Relaxed structures: CdZn2Te3

Films of CdZn2Te3 with (11-20) faces were cut to different thicknesses. Each has the bulk's composition, and bare surfaces. Indices refer to the conventional cell of the ordered crystal (P3m1). On the cubic axes of the simpler crystal in which Zn and Cd aren't told apart, (11-20) is of the type {110}. The in-plane lattice was held at the bulk's, and all atoms relaxed.

The (11-20) surface of CdZn2Te3 (P3m1), 4.5 Å film, relaxed in PBE (VASP):
12
Lattice="11.0056 0 0 0 7.7359 0 0 0 15.2332" pbc="T T F"
Te 4.309 6.29 6.119
Te 8.23 3.618 6.337
Te 0.807 1.134 6.362
Zn 1.946 6.648 7.216
Zn 9.375 1.45 7.306
Cd 5.6 4.068 7.272
Zn 9.375 5.318 7.928
Cd 5.6 0.2 7.961
Zn 1.946 2.78 8.017
Te 0.807 5.002 8.871
Te 8.23 7.486 8.896
Te 4.309 2.422 9.115

The (11-20) surface of CdZn2Te3 (P3m1), 6.7 Å film, relaxed in PBE (VASP):
18
Lattice="11.0056 0 0 0 7.7359 0 0 0 17.4663" pbc="T T F"
Te 4.42 6.495 6.179
Te 0.887 1.253 6.41
Te 8.41 3.826 6.392
Cd 5.659 4.088 6.871
Zn 1.946 6.66 7.011
Zn 9.37 1.484 7.067
Zn 1.636 2.37 8.733
Te 4.337 2.442 8.733
Zn 9.115 4.941 8.733
Te 0.833 4.992 8.733
Cd 5.287 7.479 8.733
Te 8.206 7.527 8.733
Zn 9.37 1.484 10.4
Zn 1.946 6.66 10.456
Cd 5.659 4.088 10.595
Te 0.887 1.253 11.056
Te 8.41 3.826 11.074
Te 4.42 6.495 11.287

The (11-20) surface of CdZn2Te3 (P3m1), 8.9 Å film, relaxed in PBE (VASP):
24
Lattice="11.0056 0 0 0 7.7359 0 0 0 19.6995" pbc="T T F"
Te 4.381 6.458 6.061
Te 0.904 1.271 6.402
Te 8.406 3.821 6.375
Cd 5.678 4.148 6.97
Zn 1.975 6.703 7.086
Zn 9.419 1.526 7.165
Cd 5.396 7.593 8.449
Zn 1.705 2.468 8.632
Zn 9.16 5.027 8.615
Te 4.386 2.493 8.82
Te 0.854 5.053 8.808
Te 8.266 7.591 8.822
Te 0.854 1.185 10.892
Te 8.266 3.723 10.877
Te 4.386 6.361 10.88
Zn 9.16 1.159 11.085
Zn 1.705 6.336 11.068
Cd 5.396 3.725 11.25
Zn 9.419 5.394 12.534
Zn 1.975 2.835 12.613
Cd 5.678 0.281 12.73
Te 0.904 5.139 13.297
Te 8.406 7.689 13.324
Te 4.381 2.59 13.639
